Relaxed structures: Cd2Zn2S3Se

In Cd2Zn2S3Se, every Zn atom was replaced by Be or Mg. Each began in the structure of Cd2Zn2S3Se, and the atoms and the lattice relaxed within its symmetry.

Cd2Be2S3Se (Pmm2), relaxed in r2SCAN:
{"group": "Pmm2", "cell": {"a": 3.743, "b": 3.782, "c": 11.35}, "sites": [["Be", "1a", 0, 0, 0.2415], ["Be", "1a", 0, 0, 0.753], ["Cd", "1d", 0.5, 0.5, 0.5095], ["Cd", "1d", 0.5, 0.5, 0.9973], ["S", "1b", 0, 0.5, 0.8494], ["S", "1c", 0.5, 0, 0.1439], ["S", "1c", 0.5, 0, 0.6558], ["Se", "1b", 0, 0.5, 0.3497]]}

Cd2Be2S3Se (Pmm2), relaxed in PBEsol:
{"group": "Pmm2", "cell": {"a": 3.717, "b": 3.757, "c": 11.233}, "sites": [["Be", "1a", 0, 0, 0.2411], ["Be", "1a", 0, 0, 0.7532], ["Cd", "1d", 0.5, 0.5, 0.5099], ["Cd", "1d", 0.5, 0.5, 0.9972], ["S", "1b", 0, 0.5, 0.8492], ["S", "1c", 0.5, 0, 0.1439], ["S", "1c", 0.5, 0, 0.6561], ["Se", "1b", 0, 0.5, 0.3495]]}

Cd2Mg2S3Se (Pmm2), relaxed in r2SCAN:
{"group": "Pmm2", "cell": {"a": 4.133, "b": 4.142, "c": 11.599}, "sites": [["Cd", "1d", 0.5, 0.5, 0.51], ["Cd", "1d", 0.5, 0.5, 0.9961], ["Mg", "1a", 0, 0, 0.2402], ["Mg", "1a", 0, 0, 0.7533], ["S", "1b", 0, 0.5, 0.868], ["S", "1c", 0.5, 0, 0.1246], ["S", "1c", 0.5, 0, 0.6385], ["Se", "1b", 0, 0.5, 0.3693]]}

Cd2Mg2S3Se (Pmm2), relaxed in PBEsol:
{"group": "Pmm2", "cell": {"a": 4.119, "b": 4.122, "c": 11.504}, "sites": [["Cd", "1d", 0.5, 0.5, 0.5103], ["Cd", "1d", 0.5, 0.5, 0.996], ["Mg", "1a", 0, 0, 0.2398], ["Mg", "1a", 0, 0, 0.7533], ["S", "1b", 0, 0.5, 0.8692], ["S", "1c", 0.5, 0, 0.1233], ["S", "1c", 0.5, 0, 0.6375], ["Se", "1b", 0, 0.5, 0.3706]]}
